Relaxed structures: In2Ga2PAs3

In In2Ga2PAs3, every In atom was replaced by Al or Sb. Each began in the structure of In2Ga2PAs3, and the atoms and the lattice relaxed within its symmetry.

In2Ga2PAs3 (F-43m), relaxed in r2SCAN (VASP):
{"group": "F-43m", "cell": {"a": 11.685}, "sites": [["As", "24f", 0, 0, 0.2403], ["Ga", "16e", 0.1267, 0.1267, 0.8733], ["In", "16e", 0.1264, 0.1264, 0.3736], ["P", "4c", 0.25, 0.25, 0.25], ["P", "4d", 0.25, 0.25, 0.75]]}

In2Ga2PAs3 (F-43m), relaxed in BEEF-vdW (VASP):
{"group": "F-43m", "cell": {"a": 11.9}, "sites": [["As", "24f", 0, 0, 0.2406], ["Ga", "16e", 0.1269, 0.1269, 0.1269], ["In", "16e", 0.1267, 0.1267, 0.6267], ["P", "4c", 0.25, 0.25, 0.25], ["P", "4d", 0.25, 0.25, 0.75]]}

In2Ga2PAs3 (F-43m), relaxed in SCAN0 (VASP):
{"group": "F-43m", "cell": {"a": 11.589}, "sites": [["As", "24f", 0, 0, 0.2406], ["Ga", "16e", 0.1265, 0.1265, 0.1265], ["In", "16e", 0.1262, 0.1262, 0.6262], ["P", "4c", 0.25, 0.25, 0.25], ["P", "4d", 0.25, 0.25, 0.75]]}

Al2Ga2PAs3 (F-43m), relaxed in r2SCAN (VASP):
{"group": "F-43m", "cell": {"a": 11.238}, "sites": [["Al", "16e", 0.1274, 0.1274, 0.6274], ["As", "24f", 0, 0, 0.2506], ["Ga", "16e", 0.127, 0.127, 0.127], ["P", "4c", 0.25, 0.25, 0.25], ["P", "4d", 0.25, 0.25, 0.75]]}

Al2Ga2PAs3 (F-43m), relaxed in PBEsol (VASP):
{"group": "F-43m", "cell": {"a": 11.234}, "sites": [["Al", "16e", 0.1275, 0.1275, 0.6275], ["As", "24f", 0, 0, 0.2502], ["Ga", "16e", 0.1272, 0.1272, 0.1272], ["P", "4c", 0.25, 0.25, 0.25], ["P", "4d", 0.25, 0.25, 0.75]]}

Al2Ga2PAs3 (F-43m), relaxed in BEEF-vdW (VASP):
{"group": "F-43m", "cell": {"a": 11.394}, "sites": [["Al", "16e", 0.1277, 0.1277, 0.3723], ["As", "24f", 0, 0, 0.2514], ["Ga", "16e", 0.1272, 0.1272, 0.8728], ["P", "4c", 0.25, 0.25, 0.25], ["P", "4d", 0.25, 0.25, 0.75]]}

Al2Ga2PAs3 (F-43m), relaxed in SCAN0 (VASP):
{"group": "F-43m", "cell": {"a": 11.167}, "sites": [["Al", "16e", 0.1272, 0.1272, 0.6272], ["As", "24f", 0, 0, 0.2505], ["Ga", "16e", 0.1268, 0.1268, 0.1268], ["P", "4c", 0.25, 0.25, 0.25], ["P", "4d", 0.25, 0.25, 0.75]]}

Sb2Ga2PAs3 (F-43m), unstable to distortion according to a learned potential, relaxed in PBEsol (VASP):
{"group": "F-43m", "cell": {"a": 12.032}, "sites": [["As", "24f", 0, 0, 0.2297], ["Ga", "16e", 0.129, 0.129, 0.129], ["P", "4c", 0.25, 0.25, 0.25], ["P", "4d", 0.25, 0.25, 0.75], ["Sb", "16e", 0.1263, 0.1263, 0.6263]]}

Sb2Ga2PAs3 (F-43m), unstable to distortion according to a learned potential, relaxed in BEEF-vdW (VASP):
{"group": "F-43m", "cell": {"a": 12.342}, "sites": [["As", "24f", 0, 0, 0.2329], ["Ga", "16e", 0.1286, 0.1286, 0.8713], ["P", "4c", 0.25, 0.25, 0.25], ["P", "4d", 0.25, 0.25, 0.75], ["Sb", "16e", 0.1278, 0.1278, 0.3722]]}
